Relaxed structures: Ti3Si

In Ti3Si, one Si atom in 8 was replaced by Al or As. All runs used one cell of 32 atoms, in which the atoms and the lattice relaxed.

Ti3Si (Cmcm), relaxed in PBEsol:
{"group": "Cmcm", "cell": {"a": 5.707, "b": 9.473, "c": 4.468}, "sites": [["Si", "4c", 0, 0.3326, 0.25], ["Ti", "4c", 0, 0.1594, 0.75], ["Ti", "8g", 0.2376, 0.4073, 0.75]]}

Ti3Si (Cmcm), relaxed in HSE06:
{"group": "Cmcm", "cell": {"a": 5.72, "b": 9.543, "c": 4.488}, "sites": [["Si", "4c", 0, 0.3326, 0.25], ["Ti", "4c", 0, 0.1619, 0.75], ["Ti", "8g", 0.2383, 0.408, 0.75]]}

Al substituting for Si in Ti3Si (Cmcm), 1 in 8, relaxed in r2SCAN:
{"group": "Fmm2", "cell": {"a": 9.03, "b": 11.491, "c": 19.226}, "sites": [["Al", "4a", 0, 0, 0.7084], ["Si", "4a", 0, 0, 0.2087], ["Si", "8b", 0.25, 0.25, 0.2913], ["Si", "8c", 0, 0.2494, 0.9588], ["Si", "8d", 0.2494, 0, 0.5413], ["Ti", "4a", 0, 0, 0.4559], ["Ti", "4a", 0, 0, 0.9559], ["Ti", "8b", 0.25, 0.25, 0.0434], ["Ti", "8c", 0, 0.1186, 0.079], ["Ti", "8c", 0, 0.1202, 0.5781], ["Ti", "8c", 0, 0.1307, 0.3293], ["Ti", "8c", 0, 0.1328, 0.831], ["Ti", "8c", 0, 0.2493, 0.2066], ["Ti", "8d", 0.2484, 0, 0.2947], ["Ti", "16e", 0.2474, 0.1201, 0.1699], ["Ti", "16e", 0.2492, 0.1311, 0.4211]]}

Al substituting for Si in Ti3Si (Cmcm), 1 in 8, relaxed in PBEsol:
{"group": "Fmm2", "cell": {"a": 8.978, "b": 11.385, "c": 19.06}, "sites": [["Al", "4a", 0, 0, 0.7084], ["Si", "4a", 0, 0, 0.2085], ["Si", "8b", 0.25, 0.25, 0.2914], ["Si", "8c", 0, 0.2493, 0.9587], ["Si", "8d", 0.2493, 0, 0.5414], ["Ti", "4a", 0, 0, 0.4556], ["Ti", "4a", 0, 0, 0.9557], ["Ti", "8b", 0.25, 0.25, 0.0437], ["Ti", "8c", 0, 0.1187, 0.079], ["Ti", "8c", 0, 0.1205, 0.578], ["Ti", "8c", 0, 0.1304, 0.3293], ["Ti", "8c", 0, 0.1327, 0.8311], ["Ti", "8c", 0, 0.249, 0.2063], ["Ti", "8d", 0.2482, 0, 0.2949], ["Ti", "16e", 0.2473, 0.1205, 0.1699], ["Ti", "16e", 0.2491, 0.1309, 0.421]]}

Al substituting for Si in Ti3Si (Cmcm), 1 in 8, relaxed in HSE06:
{"group": "Fmm2", "cell": {"a": 9.011, "b": 11.411, "c": 19.232}, "sites": [["Al", "4a", 0, 0, 0.7084], ["Si", "4a", 0, 0, 0.2085], ["Si", "8b", 0.25, 0.25, 0.2914], ["Si", "8c", 0, 0.2493, 0.9587], ["Si", "8d", 0.2494, 0, 0.5414], ["Ti", "4a", 0, 0, 0.4571], ["Ti", "4a", 0, 0, 0.9571], ["Ti", "8b", 0.25, 0.25, 0.0423], ["Ti", "8c", 0, 0.1192, 0.0794], ["Ti", "8c", 0, 0.1208, 0.5786], ["Ti", "8c", 0, 0.1299, 0.3296], ["Ti", "8c", 0, 0.1322, 0.8316], ["Ti", "8c", 0, 0.2494, 0.2078], ["Ti", "8d", 0.2484, 0, 0.2933], ["Ti", "16e", 0.2475, 0.1206, 0.1695], ["Ti", "16e", 0.249, 0.1305, 0.4207]]}

As substituting for Si in Ti3Si (Cmcm), 1 in 8, relaxed in r2SCAN (doubtful: the cells may differ in a second way, such as a distortion that only some of them made, so their differences needn't come from the stated change):
{"group": "Fmm2", "cell": {"a": 9.002, "b": 12.091, "c": 18.28}, "sites": [["As", "4a", 0, 0, 0.7111], ["Si", "4a", 0, 0, 0.2106], ["Si", "8b", 0.25, 0.25, 0.2891], ["Si", "8c", 0, 0.2495, 0.9609], ["Si", "8d", 0.2495, 0, 0.5392], ["Ti", "4a", 0, 0, 0.4412], ["Ti", "4a", 0, 0, 0.9414], ["Ti", "8b", 0.25, 0.25, 0.0586], ["Ti", "8c", 0, 0.1105, 0.0762], ["Ti", "8c", 0, 0.1115, 0.5749], ["Ti", "8c", 0, 0.1394, 0.3257], ["Ti", "8c", 0, 0.14, 0.8267], ["Ti", "8c", 0, 0.2476, 0.191], ["Ti", "8d", 0.2474, 0, 0.3095], ["Ti", "16e", 0.2488, 0.1111, 0.1743], ["Ti", "16e", 0.2496, 0.1394, 0.4238]]}

As substituting for Si in Ti3Si (Cmcm), 1 in 8, relaxed in PBEsol:
{"group": "Fmm2", "cell": {"a": 8.986, "b": 11.882, "c": 18.143}, "sites": [["As", "4a", 0, 0, 0.7108], ["Si", "4a", 0, 0, 0.2104], ["Si", "8b", 0.25, 0.25, 0.2894], ["Si", "8c", 0, 0.2495, 0.9606], ["Si", "8d", 0.2497, 0, 0.5395], ["Ti", "4a", 0, 0, 0.4421], ["Ti", "4a", 0, 0, 0.9423], ["Ti", "8b", 0.25, 0.25, 0.0576], ["Ti", "8c", 0, 0.1111, 0.0762], ["Ti", "8c", 0, 0.112, 0.5751], ["Ti", "8c", 0, 0.1387, 0.3259], ["Ti", "8c", 0, 0.1393, 0.8266], ["Ti", "8c", 0, 0.2481, 0.1918], ["Ti", "8d", 0.248, 0, 0.3085], ["Ti", "16e", 0.249, 0.1117, 0.1742], ["Ti", "16e", 0.2497, 0.1389, 0.4238]]}

As substituting for Si in Ti3Si (Cmcm), 1 in 8, relaxed in HSE06 (doubtful: the cells may differ in a second way, such as a distortion that only some of them made, so their differences needn't come from the stated change):
{"group": "Fmm2", "cell": {"a": 8.952, "b": 12.134, "c": 18.17}, "sites": [["As", "4a", 0, 0, 0.7113], ["Si", "4a", 0, 0, 0.2108], ["Si", "8b", 0.25, 0.25, 0.2889], ["Si", "8c", 0, 0.2496, 0.9611], ["Si", "8d", 0.2496, 0, 0.539], ["Ti", "4a", 0, 0, 0.4404], ["Ti", "4a", 0, 0, 0.9404], ["Ti", "8b", 0.25, 0.25, 0.0596], ["Ti", "8c", 0, 0.1099, 0.0762], ["Ti", "8c", 0, 0.1108, 0.575], ["Ti", "8c", 0, 0.14, 0.3258], ["Ti", "8c", 0, 0.1405, 0.8265], ["Ti", "8c", 0, 0.2477, 0.1901], ["Ti", "8d", 0.2475, 0, 0.3103], ["Ti", "16e", 0.2489, 0.1103, 0.1743], ["Ti", "16e", 0.2496, 0.1401, 0.4238]]}
